Tetragonal Sr2CoTcO6 from first principles

The starting structure is a calculated one, made by putting other elements into a structure from the Materials Project or the Crystallography Open Database and relaxing it with the learned potential PET-OMat.

Structure relaxed by r2SCAN in our DFT code. Relaxed separately: PBEsol (our DFT code) and the machine-learned potential MACE-MPA-0.

Computing times, on virtual CPUs of a shared AMD EPYC server
Method | k-points | One run
r2SCAN (our DFT code) | 8×8×8 | 85 s on 2 CPUs
r2SCAN (VASP) | 8×8×8 | not given
PBEsol (our DFT code) | 8×8×8 | 96 s on 1 CPU
r2SCAN (our DFT code, second run) | 8×8×8 | 56 s on 1 CPU
HISS (our DFT code) | 5×5×5 | 67 s on 4 CPUs
HSE06 (our DFT code) | 8×8×8 | 58 s on 16 CPUs
MACE-MPA-0 | n/a | under 1 s on 1 CPU
One run is the wall time to compute the 10-atom cell from scratch, at fixed geometry with those k-points, plus any analysis of its bands, orbitals and charges, which differs between methods.

r2SCAN tends to overstate a metal's moments. r2SCAN often misses the gap of magnetic compounds like this one. The density of states is a broadened average over interpolated bands, and can be 20% or more from the value at the Fermi level itself. Bulk Sr2CoTcO6 was computed with parallel spins. At its relaxed geometry under PBEsol, the lower of two antiparallel starts ends about 115 meV per magnetic atom lower, so the moment, gap and stability given are not the ground state's.

The crystal is tetragonal (I4/m). Its primitive cell in extended XYZ format, in Å:
10
Lattice="-2.7427 2.7427 3.9887 2.7427 -2.7427 3.9887 2.7427 2.7427 -3.9887" pbc="T T T"
O 0 0 2.084
O 0 0 5.893
O 1.207 1.576 0
O 1.535 1.167 3.989
O 3.909 1.207 0
O -1.167 1.535 3.989
Co 0 0 0
Sr 0 2.743 1.994
Sr 2.743 0 1.994
Tc 0 0 3.989

Property | Method and value
Formation energy (eV/atom) | r2SCAN gives −2.263, PBEsol gives −2.062
Spin moment per atom (μB) | r2SCAN gives 0.20, PBEsol gives 0.20
Volume per atom (Å³) | r2SCAN gives 12.00, PBEsol gives 11.74, MACE-MPA-0 gives 12.71
Density of states at E_F (states/eV per atom) | r2SCAN gives 0.31, PBEsol gives 0.53

It has no band gap in r2SCAN, and the states at the Fermi level are mainly Tc d, O p and Co d. Local-orbital PBEsol in the program CP2K has no result, as it didn't converge within the allowed steps. PBEsol+DMFT in the program w2dynamics has no result, as it moved more charge than its fixed density allows.

At 0 K, PBEsol finds it unstable against strain.